Tetragonal GdFe4Al8 from first principles

The starting structure is Materials Project mp-1104719.

Method
VASP relaxed the atoms and the lattice in PBE+U, with PBE PAW potentials (Al, Fe_pv, Gd), a 520 eV cutoff, Gaussian smearing of 0.1 eV, U = 6 eV on Gd f and 6×6×6 k-points along the computed cell's own vectors. The spins are collinear and spin–orbit coupling is left out, so no moment has an orbital part. An atom's moment is the part within a sphere round it, so the atoms' moments needn't add up to the cell's. In a test, such moments on V to Ni lay typically 0.2 to 0.4 μB from measured ordered moments. In a test, a search of spin orders like the one below ended with antiparallel spins for three in four known antiferromagnets, and with parallel ones for seven in eight ferromagnets.

Computing times, on virtual CPUs of a shared Intel Xeon server
Method | k-points | Work | Runs | Total CPU time
PBE+U (VASP) | 6×6×6 | 1 cell of 13 atoms, relaxed | 5 | 5.6 h
A total includes any relaxation, mostly from another method's geometry, and further runs for band edges, spin states, other properties or references, whose cells and meshes can differ.

The PBE+U formation energy is against the pure elements, each relaxed by the same method, and has no fitted corrections. In a test on known compounds, such values lay typically 0.05 eV per atom from measured enthalpies, and over 0.18 in one case of ten. It doesn't show whether the crystal is stable against other compounds.

Results
Net spin moment of the 13-atom cell: PBE+U gives 1.65 μB
Formation energy: PBE+U gives −0.418 eV/atom
Volume: PBE+U gives 14.73 Å³ per atom

In PBE+U the state given has antiparallel spins that don't cancel, and no gap or one of under 0.1 eV. Its spins started with sizes of 3 μB on Fe and 7 μB on Gd. The crystal was first relaxed from a start with the spin of Gd opposed to those of the 3d metals, and two other patterns of signs were then tried at that geometry. The first state is the one given. The nearest other had parallel spins, with a net moment of 12.51 μB for this cell, and lay 11 meV per atom of Fe or Gd above it. An order that wasn't tried may lie lower. The relaxation kept the symmetry of the atoms and their starting spins. Any distortions of under 0.02 Å were then averaged out.

Structure
The crystal is tetragonal, I4/mmm (No. 139), with a = 8.725 Å, c = 5.031 Å. These and the sites are of the conventional cell, and the computed one has 13 atoms.

Element | Site | Position | Spin moment in PBE+U (μB)
Al | 8i | 0, 0.3411, 0 | 0.02
Al | 8j | 0, 0.2217, 1/2 | 0.02
Fe | 8f | 1/4, 1/4, 1/4 | −1.52
Gd | 2a | 0, 0, 0 | 6.96